Relaxed structures from a DFT study of interstitial Ru in Si (Fd-3m)

They can include metastable forms and reference structures, such as a clean host or a free molecule. Learned potentials proposed many of the starting structures, and made any amorphous part.

A periodic cell (RuSi54, charge +2), relaxed in r2SCAN with forces of up to 0.12 eV/Å left:
55
Lattice="8.1665 -8.1665 0 8.1665 0 8.1665 0 -8.1665 8.1665" pbc="T T T"
Si 7.494 -6.13 2.018
Si 4.766 -3.392 2.034
Si 2.042 -0.669 2.026
Si 8.87 -10.203 3.403
Si 6.137 -7.476 3.398
Si 3.414 -4.752 3.397
Si 7.505 -8.837 4.733
Si 4.775 -6.113 4.741
Si 10.171 -6.146 4.797
Si 2.063 -3.396 4.756
Si 7.501 -3.371 4.756
Si 4.795 -0.668 4.786
Si 8.873 -12.911 6.125
Si 6.166 -10.185 6.124
Si 11.576 -10.203 6.123
Si 3.419 -7.475 6.096
Si 8.843 -7.502 6.137
Si 6.137 -4.756 6.096
Si 7.495 -11.577 7.484
Si 4.747 -8.852 7.454
Si 10.238 -8.838 7.49
Si 2.052 -6.138 7.491
Si 7.502 -6.089 7.463
Si 12.958 -6.131 7.481
Si 4.807 -3.38 7.481
Si 10.198 -3.375 7.472
Si 7.507 -0.673 7.475
Si 8.852 -15.654 8.836
Si 6.129 -12.912 8.847
Si 11.553 -12.87 8.829
Si 3.417 -10.202 8.837
Si 14.322 -10.188 8.833
Si 8.79 -10.135 8.807
Si 6.143 -7.497 8.761
Si 11.574 -7.471 8.848
Si 8.862 -4.76 8.839
Si 10.15 -11.498 10.137
Si 7.464 -8.805 10.21
Si 12.961 -8.838 10.185
Si 4.837 -6.183 10.167
Si 10.224 -6.106 10.201
Si 7.505 -3.379 10.193
Si 14.328 -12.951 11.537
Si 8.845 -12.917 11.545
Si 11.572 -10.196 11.527
Si 8.854 -7.465 11.546
Si 11.597 -15.658 11.558
Ru 11.628 -12.929 11.571
Si 6.124 -10.192 11.551
Si 10.2 -8.846 12.926
Si 12.979 -11.527 12.977
Si 7.503 -6.13 12.957
Si 14.315 -15.651 14.304
Si 11.581 -12.926 14.305
Si 8.85 -10.193 14.286

A periodic cell (RuSi54, charge +2, net moment 2 μB), relaxed in r2SCAN:
55
Lattice="8.1665 -8.1665 0 8.1665 0 8.1665 0 -8.1665 8.1665" pbc="T T T"
Si 7.481 -6.129 2.048
Si 4.759 -3.403 2.049
Si 2.031 -0.689 2.053
Si 8.845 -10.21 3.411
Si 6.126 -7.49 3.4
Si 3.4 -4.762 3.399
Si 7.483 -8.85 4.765
Si 4.763 -6.126 4.753
Si 10.194 -6.098 4.787
Si 2.043 -3.403 4.764
Si 7.484 -3.403 4.765
Si 4.791 -0.689 4.786
Si 8.841 -12.921 6.124
Si 6.133 -10.219 6.125
Si 11.56 -10.2 6.123
Si 3.406 -7.484 6.109
Si 8.851 -7.497 6.124
Si 6.12 -4.767 6.106
Si 7.492 -11.567 7.489
Si 10.203 -8.851 7.489
Si 4.761 -8.845 7.469
Si 2.045 -6.128 7.469
Si 7.481 -6.122 7.468
Si 12.929 -6.125 7.497
Si 4.767 -3.405 7.468
Si 10.162 -3.355 7.57
Si 7.531 -0.727 7.57
Si 6.129 -12.924 8.832
Si 11.555 -12.916 8.821
Si 8.846 -10.208 8.837
Si 6.14 -7.501 8.82
Si 11.564 -7.494 8.834
Si 8.866 -15.627 8.853
Si 3.426 -10.187 8.854
Si 14.266 -10.229 8.854
Si 8.829 -4.791 8.851
Si 4.765 -6.125 10.143
Si 10.204 -11.566 10.185
Si 7.491 -8.85 10.186
Si 12.933 -8.848 10.216
Si 10.212 -6.123 10.215
Si 7.496 -3.396 10.213
Si 11.564 -15.654 11.514
Si 8.853 -12.917 11.541
Si 14.295 -12.929 11.514
Si 6.14 -10.198 11.542
Si 11.554 -10.22 11.544
Si 8.84 -7.5 11.543
Si 10.21 -8.847 12.931
Ru 12.933 -14.29 12.992
Si 12.903 -11.563 12.953
Si 7.498 -6.152 12.953
Si 14.372 -15.731 14.341
Si 11.488 -12.853 14.341
Si 8.847 -10.208 14.27

A periodic cell (RuSi54, charge +4), relaxed in r2SCAN with forces of up to 0.15 eV/Å left:
55
Lattice="8.1665 -8.1665 0 8.1665 0 8.1665 0 -8.1665 8.1665" pbc="T T T"
Si 7.473 -6.127 2.043
Si 4.759 -3.416 2.042
Si 2.009 -0.718 2.027
Si 8.848 -10.208 3.435
Si 6.121 -7.484 3.384
Si 3.404 -4.768 3.385
Si 7.475 -8.836 4.771
Si 4.763 -6.126 4.766
Si 10.192 -6.125 4.788
Si 2.05 -3.416 4.772
Si 7.477 -3.409 4.776
Si 4.766 -0.692 4.792
Si 8.85 -12.912 6.144
Si 6.145 -10.206 6.138
Si 11.548 -10.213 6.139
Si 3.412 -7.478 6.115
Si 8.841 -7.505 6.142
Si 6.115 -4.773 6.113
Si 7.503 -11.552 7.496
Si 10.19 -8.863 7.497
Si 4.764 -8.837 7.487
Si 2.055 -6.126 7.489
Si 7.471 -6.124 7.488
Si 12.93 -6.127 7.463
Si 4.764 -3.414 7.485
Si 10.157 -3.357 7.566
Si 7.538 -0.73 7.567
Si 8.865 -15.623 8.846
Si 6.137 -12.918 8.805
Si 11.555 -12.913 8.849
Si 3.432 -10.195 8.841
Si 8.846 -10.208 8.847
Si 14.261 -10.224 8.842
Si 11.557 -7.497 8.807
Si 8.83 -4.796 8.847
Si 6.14 -7.502 8.85
Si 10.201 -11.559 10.198
Si 7.495 -8.855 10.199
Si 12.934 -8.835 10.205
Si 4.759 -6.128 10.193
Si 10.22 -6.125 10.209
Si 7.519 -3.368 10.193
Si 11.533 -15.687 11.504
Si 8.854 -12.911 11.533
Si 14.327 -12.9 11.504
Si 6.14 -10.2 11.532
Si 11.555 -10.214 11.532
Si 8.84 -7.503 11.537
Si 10.218 -8.842 12.943
Ru 12.934 -14.287 12.952
Si 12.922 -11.555 12.957
Si 7.501 -6.133 12.961
Si 14.376 -15.739 14.313
Si 11.484 -12.843 14.309
Si 8.848 -10.209 14.251

A periodic cell (RuSi54, charge +4, net moment 2 μB), relaxed in r2SCAN with forces of up to 0.12 eV/Å left:
55
Lattice="8.1665 -8.1665 0 8.1665 0 8.1665 0 -8.1665 8.1665" pbc="T T T"
Si 7.47 -6.128 2.046
Si 4.761 -3.416 2.046
Si 1.986 -0.731 2.019
Si 8.844 -10.213 3.445
Si 6.118 -7.481 3.394
Si 3.409 -4.769 3.394
Si 7.47 -8.835 4.766
Si 4.764 -6.125 4.76
Si 10.178 -6.121 4.78
Si 2.058 -3.417 4.768
Si 7.472 -3.414 4.78
Si 4.763 -0.703 4.778
Si 8.851 -12.913 6.135
Si 6.143 -10.21 6.135
Si 11.551 -10.207 6.138
Si 3.414 -7.476 6.117
Si 8.843 -7.503 6.136
Si 6.113 -4.774 6.118
Si 7.505 -11.552 7.491
Si 10.19 -8.862 7.495
Si 4.762 -8.834 7.481
Si 2.056 -6.129 7.482
Si 7.471 -6.122 7.482
Si 12.928 -6.127 7.483
Si 4.766 -3.416 7.483
Si 10.148 -3.351 7.56
Si 7.534 -0.74 7.557
Si 8.856 -15.613 8.841
Si 6.145 -12.912 8.815
Si 11.548 -12.909 8.85
Si 3.444 -10.197 8.842
Si 8.847 -10.21 8.849
Si 14.254 -10.221 8.845
Si 11.553 -7.502 8.818
Si 8.835 -4.803 8.847
Si 6.147 -7.507 8.85
Si 10.197 -11.558 10.204
Si 7.502 -8.857 10.203
Si 12.934 -8.836 10.211
Si 4.758 -6.132 10.181
Si 10.225 -6.125 10.212
Si 7.526 -3.367 10.193
Si 11.532 -15.685 11.496
Si 8.85 -12.913 11.545
Si 14.324 -12.904 11.51
Si 6.145 -10.202 11.543
Si 11.551 -10.209 11.541
Si 8.848 -7.501 11.543
Ru 12.927 -14.294 12.939
Si 12.92 -11.544 12.947
Si 10.222 -8.835 12.944
Si 7.52 -6.135 12.947
Si 8.85 -10.206 14.249
Si 14.368 -15.717 14.315
Si 11.505 -12.854 14.318

A periodic cell (RuSi54), relaxed in r2SCAN:
55
Lattice="8.1665 -8.1665 0 8.1665 0 8.1665 0 -8.1665 8.1665" pbc="T T T"
Si 7.497 -6.123 2.052
Si 4.767 -3.387 2.054
Si 2.065 -0.654 2.085
Si 8.845 -10.212 3.399
Si 6.131 -7.493 3.406
Si 3.395 -4.755 3.403
Si 4.761 -6.125 4.745
Si 7.501 -3.388 4.747
Si 7.492 -8.856 4.761
Si 10.253 -6.069 4.786
Si 2.036 -3.396 4.764
Si 4.817 -0.631 4.785
Si 8.808 -12.936 6.097
Si 6.118 -10.248 6.098
Si 11.576 -10.168 6.097
Si 3.394 -7.497 6.095
Si 8.883 -7.48 6.096
Si 6.132 -4.756 6.093
Si 4.756 -8.872 7.436
Si 2.018 -6.134 7.433
Si 7.509 -6.116 7.434
Si 4.771 -3.381 7.434
Si 7.475 -11.58 7.482
Si 10.222 -8.832 7.481
Si 12.933 -6.124 7.523
Si 10.157 -3.351 7.577
Si 7.535 -0.736 7.577
Si 11.548 -12.912 8.751
Si 8.849 -10.206 8.815
Si 6.144 -7.505 8.752
Si 8.875 -15.634 8.87
Si 6.121 -12.932 8.858
Si 3.42 -10.176 8.874
Si 14.271 -10.242 8.873
Si 11.575 -7.484 8.86
Si 8.82 -4.785 8.871
Si 4.764 -6.124 10.04
Si 10.211 -11.573 10.152
Si 12.927 -8.864 10.223
Si 7.483 -8.843 10.152
Si 10.196 -6.131 10.221
Si 7.46 -3.433 10.247
Si 11.628 -15.589 11.51
Si 14.228 -12.997 11.508
Si 8.877 -12.915 11.55
Si 6.142 -10.174 11.553
Si 11.552 -10.244 11.554
Si 8.815 -7.504 11.553
Si 10.192 -8.865 12.915
Si 12.88 -11.62 12.952
Si 7.438 -6.18 12.954
Ru 12.935 -14.288 13.153
Si 8.846 -10.21 14.301
Si 14.372 -15.734 14.434
Si 11.486 -12.851 14.432

A periodic cell (RuSi54, net moment 2 μB), relaxed in r2SCAN with forces of up to 0.11 eV/Å left:
55
Lattice="8.1665 -8.1665 0 8.1665 0 8.1665 0 -8.1665 8.1665" pbc="T T T"
Si 7.486 -6.124 2.039
Si 4.765 -3.402 2.04
Si 2.02 -0.702 2.017
Si 8.846 -10.21 3.412
Si 6.126 -7.488 3.406
Si 3.401 -4.763 3.405
Si 7.485 -8.848 4.764
Si 4.763 -6.125 4.759
Si 10.205 -6.119 4.758
Si 2.042 -3.403 4.764
Si 7.486 -3.401 4.759
Si 4.769 -0.679 4.758
Si 8.842 -12.929 6.13
Si 6.125 -10.216 6.128
Si 11.569 -10.202 6.127
Si 3.402 -7.488 6.126
Si 8.851 -7.487 6.128
Si 6.125 -4.764 6.125
Si 7.489 -11.566 7.483
Si 4.764 -8.847 7.481
Si 10.207 -8.848 7.481
Si 2.043 -6.125 7.481
Si 7.484 -6.125 7.482
Si 12.932 -6.123 7.492
Si 4.763 -3.405 7.481
Si 10.186 -3.383 7.507
Si 7.505 -0.704 7.507
Si 8.847 -15.645 8.849
Si 6.13 -12.925 8.844
Si 3.411 -10.209 8.85
Si 8.848 -10.207 8.843
Si 11.566 -7.49 8.843
Si 11.564 -12.927 8.852
Si 14.28 -10.21 8.851
Si 6.129 -7.492 8.852
Si 8.846 -4.774 8.851
Si 10.204 -11.565 10.195
Si 7.49 -8.851 10.196
Si 12.928 -8.847 10.207
Si 4.763 -6.126 10.199
Si 10.209 -6.128 10.206
Si 7.504 -3.384 10.184
Si 11.522 -15.696 11.528
Si 14.335 -12.892 11.53
Si 8.854 -12.923 11.564
Si 6.131 -10.199 11.565
Si 11.563 -10.218 11.566
Si 8.84 -7.494 11.565
Ru 12.932 -14.291 12.92
Si 12.925 -11.571 12.926
Si 10.208 -8.849 12.926
Si 7.489 -6.131 12.926
Si 8.846 -10.209 14.287
Si 14.335 -15.695 14.353
Si 11.523 -12.89 14.352

A periodic cell (RuSi54, charge -2), relaxed in r2SCAN with forces of up to 0.13 eV/Å left:
55
Lattice="8.1665 -8.1665 0 8.1665 0 8.1665 0 -8.1665 8.1665" pbc="T T T"
Si 7.509 -6.101 2.034
Si 4.776 -3.389 2.018
Si 2.076 -0.636 2.039
Si 8.859 -10.19 3.375
Si 6.133 -7.487 3.378
Si 3.411 -4.755 3.392
Si 4.778 -6.124 4.748
Si 2.047 -3.383 4.749
Si 7.499 -3.394 4.74
Si 4.758 -0.633 4.734
Si 7.502 -8.835 4.756
Si 10.147 -6.149 4.782
Si 8.856 -12.922 6.125
Si 11.587 -10.189 6.118
Si 3.407 -7.486 6.12
Si 8.846 -7.491 6.141
Si 6.135 -4.755 6.125
Si 6.165 -10.169 6.156
Si 12.925 -6.097 7.443
Si 10.231 -3.403 7.444
Si 7.511 -11.554 7.482
Si 4.775 -8.83 7.476
Si 10.221 -8.838 7.471
Si 2.071 -6.098 7.489
Si 7.497 -6.119 7.475
Si 4.752 -3.413 7.49
Si 7.491 -0.673 7.485
Si 8.863 -15.635 8.841
Si 6.134 -12.926 8.83
Si 3.404 -10.196 8.833
Si 8.857 -10.183 8.841
Si 14.291 -10.212 8.845
Si 6.156 -7.494 8.834
Si 11.59 -7.475 8.832
Si 8.859 -4.745 8.832
Si 11.583 -12.929 8.881
Si 10.169 -11.536 10.114
Si 4.845 -6.148 10.103
Si 12.912 -8.874 10.207
Si 7.503 -8.838 10.203
Si 10.215 -6.119 10.184
Si 7.474 -3.414 10.207
Si 11.583 -15.571 11.564
Si 8.88 -12.912 11.568
Ru 11.62 -12.911 11.586
Si 14.266 -12.926 11.58
Si 11.579 -10.266 11.579
Si 6.125 -10.186 11.563
Si 8.861 -7.482 11.569
Si 10.23 -8.873 12.903
Si 7.481 -6.109 12.909
Si 13.032 -11.49 12.965
Si 11.584 -12.91 14.227
Si 14.302 -15.642 14.29
Si 8.849 -10.2 14.287

A periodic cell (RuSi54, charge -1, net moment 1 μB), relaxed in r2SCAN with forces of up to 0.13 eV/Å left:
55
Lattice="8.1665 -8.1665 0 8.1665 0 8.1665 0 -8.1665 8.1665" pbc="T T T"
Si 7.514 -6.109 2.032
Si 4.775 -3.388 2.029
Si 2.061 -0.64 2.034
Si 8.854 -10.189 3.384
Si 6.137 -7.484 3.384
Si 3.414 -4.753 3.4
Si 4.781 -6.122 4.749
Si 2.047 -3.383 4.748
Si 4.773 -0.643 4.748
Si 7.5 -8.833 4.759
Si 10.171 -6.152 4.784
Si 7.515 -3.395 4.751
Si 8.853 -12.919 6.118
Si 6.156 -10.178 6.146
Si 11.582 -10.188 6.115
Si 3.413 -7.485 6.118
Si 8.846 -7.486 6.143
Si 6.139 -4.753 6.119
Si 7.499 -11.567 7.479
Si 4.769 -8.835 7.48
Si 10.229 -8.832 7.478
Si 2.067 -6.102 7.476
Si 7.502 -6.102 7.478
Si 12.93 -6.102 7.464
Si 4.756 -3.407 7.476
Si 10.231 -3.401 7.465
Si 7.494 -0.671 7.48
Si 8.863 -15.633 8.83
Si 6.132 -12.925 8.844
Si 3.407 -10.195 8.845
Si 8.839 -10.174 8.82
Si 14.293 -10.211 8.832
Si 6.166 -7.499 8.819
Si 11.588 -7.473 8.846
Si 8.862 -4.744 8.846
Si 11.578 -12.925 8.855
Si 10.171 -11.523 10.102
Si 4.827 -6.156 10.094
Si 12.93 -8.867 10.202
Si 7.502 -8.837 10.208
Si 10.218 -6.115 10.198
Si 7.474 -3.401 10.204
Si 11.597 -15.602 11.551
Si 8.884 -12.91 11.554
Ru 11.6 -12.919 11.574
Si 14.27 -12.934 11.557
Si 6.136 -10.195 11.569
Si 11.566 -10.241 11.555
Si 8.859 -7.478 11.572
Si 10.224 -8.865 12.917
Si 7.477 -6.109 12.917
Si 13.001 -11.509 12.961
Si 14.302 -15.638 14.297
Si 11.58 -12.918 14.255
Si 8.857 -10.201 14.298

A periodic cell (RuSi54, charge +1, net moment 1 μB), relaxed in r2SCAN:
55
Lattice="8.1665 -8.1665 0 8.1665 0 8.1665 0 -8.1665 8.1665" pbc="T T T"
Si 7.513 -6.123 2.031
Si 4.775 -3.39 2.04
Si 2.046 -0.651 2.033
Si 8.859 -10.192 3.395
Si 6.138 -7.477 3.394
Si 3.415 -4.753 3.399
Si 7.499 -8.834 4.745
Si 4.778 -6.116 4.747
Si 2.054 -3.388 4.745
Si 10.198 -6.133 4.817
Si 7.514 -3.377 4.765
Si 4.792 -0.651 4.764
Si 8.854 -12.915 6.101
Si 6.151 -10.185 6.122
Si 11.579 -10.187 6.101
Si 3.418 -7.483 6.102
Si 8.844 -7.487 6.13
Si 6.144 -4.755 6.102
Si 7.489 -11.58 7.471
Si 4.756 -8.847 7.469
Si 10.24 -8.828 7.474
Si 2.045 -6.122 7.46
Si 7.502 -6.093 7.476
Si 12.955 -6.128 7.504
Si 4.786 -3.38 7.458
Si 10.206 -3.38 7.504
Si 7.499 -0.668 7.48
Si 8.86 -15.64 8.828
Si 11.584 -12.917 8.795
Si 8.823 -10.164 8.787
Si 14.305 -10.197 8.827
Si 6.167 -7.513 8.788
Si 6.14 -12.917 8.858
Si 3.416 -10.192 8.857
Si 11.579 -7.481 8.859
Si 8.854 -4.756 8.859
Si 10.172 -11.515 10.11
Si 4.821 -6.159 10.111
Si 12.952 -8.854 10.2
Si 7.498 -8.836 10.2
Si 10.221 -6.114 10.207
Si 7.485 -3.381 10.2
Si 11.599 -15.629 11.547
Si 8.868 -12.901 11.545
Si 14.295 -12.942 11.538
Si 11.558 -10.21 11.539
Ru 11.585 -12.916 11.555
Si 6.14 -10.194 11.558
Si 8.855 -7.479 11.557
Si 10.204 -8.854 12.932
Si 7.482 -6.127 12.932
Si 12.962 -11.542 12.985
Si 14.305 -15.643 14.306
Si 11.579 -12.922 14.342
Si 8.856 -10.197 14.307

A periodic cell (RuSi54, charge +3, net moment 1 μB), relaxed in r2SCAN with forces of up to 0.14 eV/Å left:
55
Lattice="8.1665 -8.1665 0 8.1665 0 8.1665 0 -8.1665 8.1665" pbc="T T T"
Si 7.474 -6.127 2.044
Si 4.762 -3.414 2.045
Si 2.013 -0.709 2.029
Si 8.847 -10.209 3.43
Si 6.118 -7.483 3.394
Si 3.407 -4.769 3.395
Si 7.475 -8.84 4.763
Si 4.764 -6.126 4.762
Si 10.192 -6.118 4.781
Si 2.051 -3.413 4.765
Si 7.477 -3.411 4.772
Si 4.767 -0.69 4.781
Si 8.851 -12.917 6.133
Si 6.14 -10.209 6.132
Si 11.553 -10.209 6.133
Si 3.412 -7.479 6.12
Si 8.841 -7.5 6.132
Si 6.115 -4.772 6.117
Si 7.504 -11.554 7.489
Si 10.19 -8.861 7.49
Si 4.765 -8.838 7.485
Si 2.053 -6.126 7.485
Si 7.473 -6.124 7.484
Si 12.93 -6.126 7.466
Si 4.763 -3.414 7.483
Si 10.161 -3.354 7.559
Si 7.534 -0.732 7.557
Si 8.858 -15.625 8.847
Si 6.139 -12.918 8.811
Si 3.433 -10.197 8.847
Si 8.847 -10.208 8.849
Si 14.261 -10.221 8.844
Si 11.557 -7.497 8.812
Si 8.835 -4.794 8.847
Si 11.553 -12.914 8.854
Si 6.141 -7.501 8.855
Si 10.198 -11.561 10.201
Si 7.497 -8.854 10.201
Si 12.931 -8.838 10.208
Si 4.759 -6.129 10.197
Si 10.219 -6.125 10.211
Si 7.512 -3.377 10.194
Si 11.527 -15.687 11.513
Si 8.85 -12.917 11.543
Si 14.33 -12.9 11.513
Si 6.141 -10.201 11.543
Si 11.555 -10.214 11.542
Si 8.844 -7.5 11.546
Ru 12.934 -14.288 12.946
Si 12.922 -11.56 12.948
Si 10.219 -8.84 12.939
Si 7.502 -6.135 12.949
Si 14.373 -15.733 14.315
Si 11.487 -12.849 14.315
Si 8.848 -10.21 14.255

A periodic cell (RuSi54, charge -1, net moment 1 μB), relaxed in r2SCAN with forces of up to 0.13 eV/Å left:
55
Lattice="8.1665 -8.1665 0 8.1665 0 8.1665 0 -8.1665 8.1665" pbc="T T T"
Si 7.49 -6.122 2.035
Si 4.768 -3.394 2.036
Si 2.043 -0.677 2.05
Si 8.845 -10.212 3.4
Si 6.131 -7.494 3.402
Si 3.394 -4.755 3.4
Si 4.761 -6.125 4.749
Si 7.494 -3.392 4.747
Si 7.49 -8.854 4.767
Si 10.239 -6.093 4.765
Si 2.037 -3.398 4.77
Si 4.795 -0.641 4.767
Si 8.822 -12.942 6.113
Si 6.112 -10.236 6.111
Si 11.583 -10.18 6.11
Si 3.397 -7.495 6.112
Si 8.87 -7.473 6.109
Si 6.13 -4.759 6.11
Si 7.477 -11.577 7.48
Si 4.76 -8.86 7.466
Si 10.22 -8.834 7.477
Si 2.032 -6.131 7.464
Si 7.495 -6.121 7.465
Si 12.934 -6.121 7.473
Si 4.767 -3.393 7.464
Si 10.176 -3.373 7.523
Si 7.515 -0.714 7.523
Si 6.112 -12.941 8.84
Si 11.564 -12.927 8.814
Si 8.85 -10.206 8.825
Si 6.128 -7.491 8.815
Si 11.586 -7.474 8.84
Si 8.856 -15.651 8.86
Si 3.403 -10.197 8.862
Si 14.287 -10.223 8.861
Si 8.836 -4.768 8.861
Si 10.207 -11.57 10.177
Si 12.926 -8.855 10.205
Si 7.488 -8.847 10.176
Si 4.764 -6.125 10.154
Si 10.204 -6.132 10.203
Si 7.48 -3.411 10.214
Si 11.566 -15.648 11.532
Si 14.29 -12.94 11.532
Si 8.865 -12.927 11.562
Si 6.128 -10.183 11.564
Si 11.567 -10.234 11.565
Si 8.827 -7.491 11.563
Si 12.902 -11.609 12.936
Si 10.199 -8.859 12.914
Si 7.455 -6.155 12.934
Ru 12.934 -14.289 13.064
Si 8.846 -10.209 14.295
Si 14.357 -15.714 14.407
Si 11.5 -12.873 14.406

A periodic cell (RuSi54, charge -2), relaxed in r2SCAN:
55
Lattice="8.1665 -8.1665 0 8.1665 0 8.1665 0 -8.1665 8.1665" pbc="T T T"
Si 7.549 -6.156 2.031
Si 4.822 -3.442 2.016
Si 2.102 -0.692 2.049
Si 8.893 -10.236 3.394
Si 6.154 -7.52 3.37
Si 3.435 -4.794 3.37
Si 4.903 -0.79 4.624
Si 7.516 -8.873 4.737
Si 10.228 -6.155 4.747
Si 4.801 -6.148 4.73
Si 7.558 -3.461 4.744
Si 2.106 -3.412 4.752
Si 8.892 -12.962 6.088
Si 6.168 -10.251 6.11
Si 11.617 -10.185 6.098
Ru 11.777 -7.637 6.147
Si 3.446 -7.519 6.107
Si 8.847 -7.507 6.125
Si 6.148 -4.776 6.11
Si 4.781 -3.401 7.447
Si 7.508 -0.696 7.449
Si 7.544 -11.607 7.474
Si 4.806 -8.886 7.47
Si 10.164 -8.892 7.451
Si 2.081 -6.151 7.464
Si 7.497 -6.143 7.474
Si 13.034 -6.066 7.476
Si 10.246 -3.428 7.47
Si 8.89 -15.692 8.836
Si 11.621 -12.96 8.836
Si 8.899 -10.249 8.837
Si 14.327 -10.234 8.827
Si 11.609 -7.508 8.757
Si 8.874 -4.786 8.835
Si 6.194 -12.956 8.85
Si 3.444 -10.242 8.853
Si 6.156 -7.521 8.855
Si 12.949 -8.854 10.148
Si 10.261 -6.165 10.146
Si 10.254 -11.608 10.188
Si 7.542 -8.891 10.179
Si 4.777 -6.18 10.222
Si 7.514 -3.426 10.197
Si 6.218 -10.284 11.529
Si 11.618 -10.229 11.539
Si 8.893 -7.507 11.535
Si 11.632 -15.717 11.621
Si 8.927 -12.987 11.572
Si 14.325 -12.972 11.563
Si 12.955 -11.609 12.913
Si 10.245 -8.876 12.897
Si 7.512 -6.18 12.918
Si 14.302 -15.693 14.275
Si 11.607 -12.965 14.304
Si 8.881 -10.233 14.279

A periodic cell (RuSi128, charge +2), relaxed in r2SCAN with forces of up to 0.13 eV/Å left:
129
Lattice="10.8887 -10.8887 0 10.8887 0 10.8887 0 -10.8887 10.8887" pbc="T T T"
Si 10.211 -8.855 2.047
Si 4.757 -3.403 2.041
Si 2.04 -0.688 2.039
Si 7.483 -6.129 2.051
Si 11.574 -12.93 3.405
Si 8.85 -10.211 3.408
Si 6.125 -7.487 3.414
Si 3.402 -4.763 3.405
Si 10.213 -11.572 4.763
Si 7.489 -8.851 4.766
Si 12.94 -8.861 4.751
Si 4.761 -6.122 4.765
Si 10.202 -6.127 4.77
Si 2.044 -3.402 4.764
Si 7.481 -3.408 4.771
Si 4.754 -0.675 4.757
Si 11.576 -15.658 6.134
Si 8.844 -12.93 6.13
Si 14.298 -12.934 6.136
Si 6.125 -10.203 6.128
Si 11.569 -10.203 6.13
Si 3.41 -7.486 6.128
Si 8.842 -7.486 6.128
Si 6.125 -4.771 6.128
Si 10.224 -14.279 7.476
Si 7.486 -11.564 7.485
Si 12.917 -11.583 7.479
Si 15.598 -8.898 7.541
Si 4.764 -8.848 7.492
Si 10.203 -8.846 7.486
Si 2.052 -6.129 7.49
Si 7.488 -6.124 7.491
Si 12.932 -6.112 7.503
Si 4.769 -3.41 7.49
Si 10.208 -3.404 7.497
Si 7.505 -0.682 7.51
Si 6.13 -12.926 8.846
Si 6.125 -7.485 8.847
Si 11.565 -7.491 8.847
Si 11.576 -18.371 8.851
Si 14.295 -15.654 8.855
Si 8.886 -15.616 8.88
Si 11.571 -12.933 8.859
Si 17.01 -12.935 8.852
Si 3.404 -10.207 8.85
Si 8.848 -10.209 8.852
Si 14.252 -10.246 8.883
Si 8.846 -4.766 8.852
Si 10.218 -17.026 10.222
Si 7.475 -14.283 10.219
Si 12.935 -14.294 10.212
Si 4.759 -11.569 10.21
Si 10.208 -11.569 10.209
Si 15.663 -11.579 10.222
Si 2.044 -8.853 10.214
Si 18.39 -8.864 10.213
Si 7.484 -8.844 10.206
Si 12.919 -8.838 10.222
Si 4.77 -6.128 10.213
Si 10.209 -6.121 10.212
Si 15.638 -6.11 10.208
Si 7.494 -3.403 10.215
Si 12.925 -3.397 10.218
Si 10.22 -0.691 10.223
Si 11.573 -21.098 11.575
Si 8.847 -18.372 11.579
Si 14.295 -18.371 11.573
Si 6.131 -15.656 11.575
Si 17.013 -15.656 11.573
Si 11.565 -15.643 11.57
Si 3.403 -12.929 11.569
Si 8.856 -12.936 11.567
Si 14.284 -12.928 11.573
Si 19.739 -12.932 11.576
Si 6.129 -10.206 11.567
Si 11.57 -10.215 11.572
Si 17.009 -10.209 11.579
Si 8.845 -7.489 11.569
Si 14.295 -7.493 11.575
Si 11.569 -4.763 11.569
Si 12.914 -17.023 12.919
Si 10.205 -14.293 12.937
Si 15.663 -14.279 12.922
Si 7.475 -11.589 12.913
Si 12.931 -11.565 12.935
Si 18.382 -11.572 12.935
Si 4.757 -8.861 12.939
Si 10.223 -8.834 12.92
Si 15.656 -8.845 12.941
Si 7.503 -6.115 12.941
Si 12.931 -6.118 12.93
Si 10.22 -3.396 12.928
Si 8.877 -10.244 14.241
Si 14.285 -21.109 14.282
Si 11.567 -18.37 14.299
Si 17.003 -18.359 14.292
Si 8.846 -15.651 14.295
Si 14.239 -15.604 14.254
Si 19.752 -15.641 14.28
Si 6.128 -12.935 14.296
Si 11.56 -12.92 14.286
Si 17.01 -12.929 14.3
Si 14.291 -10.209 14.296
Si 11.574 -7.488 14.297
Si 15.593 -16.954 15.589
Si 18.39 -14.301 15.641
Si 7.548 -8.906 15.61
Si 10.203 -6.111 15.646
Si 12.908 -14.27 15.665
Si 10.211 -11.571 15.668
Si 15.656 -11.565 15.659
Si 12.936 -8.843 15.659
Si 17.026 -21.106 17.024
Si 14.287 -18.367 17.013
Ru 17.035 -18.377 17.029
Si 19.748 -18.392 17.016
Si 11.564 -15.653 17.012
Si 17.003 -15.649 17.006
Si 8.845 -12.935 17.013
Si 14.293 -12.928 17.011
Si 11.576 -10.207 17.013
Si 18.424 -16.962 18.433
Si 15.641 -14.294 18.392
Si 12.932 -11.571 18.386
Si 10.211 -8.865 18.399
Si 17.016 -18.38 19.75
Si 14.28 -15.64 19.748
Si 11.571 -12.932 19.739
Si 19.753 -21.113 19.758
